Relaxed structures: Ge2Ga2Se5

Hydrostatic pressure was applied to Ge2Ga2Se5. The atoms and the lattice relaxed at each pressure.

Ge2Ga2Se5 (P-3m1), at 2 GPa, relaxed in rev-vdW-DF2 (VASP):
{"group": "P-3m1", "cell": {"a": 3.805, "c": 15.315}, "sites": [["Ga", "2c", 0, 0, 0.33], ["Ge", "2d", "1/3", "2/3", 0.8907], ["Se", "1a", 0, 0, 0], ["Se", "2d", "1/3", "2/3", 0.2147], ["Se", "2d", "1/3", "2/3", 0.5904]]}

Ge2Ga2Se5 (P-3m1), at 4 GPa, relaxed in rev-vdW-DF2 (VASP):
{"group": "P-3m1", "cell": {"a": 3.776, "c": 15.068}, "sites": [["Ga", "2c", 0, 0, 0.3321], ["Ge", "2d", "1/3", "2/3", 0.89], ["Se", "1a", 0, 0, 0], ["Se", "2d", "1/3", "2/3", 0.2163], ["Se", "2d", "1/3", "2/3", 0.587]]}

Ge2Ga2Se5 (P-3m1), at 6 GPa, relaxed in rev-vdW-DF2 (VASP):
{"group": "P-3m1", "cell": {"a": 3.749, "c": 14.878}, "sites": [["Ga", "2c", 0, 0, 0.3333], ["Ge", "2d", "1/3", "2/3", 0.8895], ["Se", "1a", 0, 0, 0], ["Se", "2d", "1/3", "2/3", 0.2174], ["Se", "2d", "1/3", "2/3", 0.5847]]}
